Relaxed structures: Ti4MnCu

In Ti4MnCu, every Ti atom was replaced by Al, Zr or Hf. Each began in the structure of Ti4MnCu, and the atoms and the lattice relaxed within its symmetry.

Al4MnCu (P4/mmm), held on the lattice of Ti4MnCu, spin-polarized, relaxed in PBEsol (GPAW):
{"group": "P4/mmm", "cell": {"a": 2.949, "c": 9.943}, "sites": [["Al", "2g", 0, 0, 0.3434], ["Al", "2h", 0.5, 0.5, 0.1435], ["Cu", "1d", 0.5, 0.5, 0.5], ["Mn", "1a", 0, 0, 0]]}
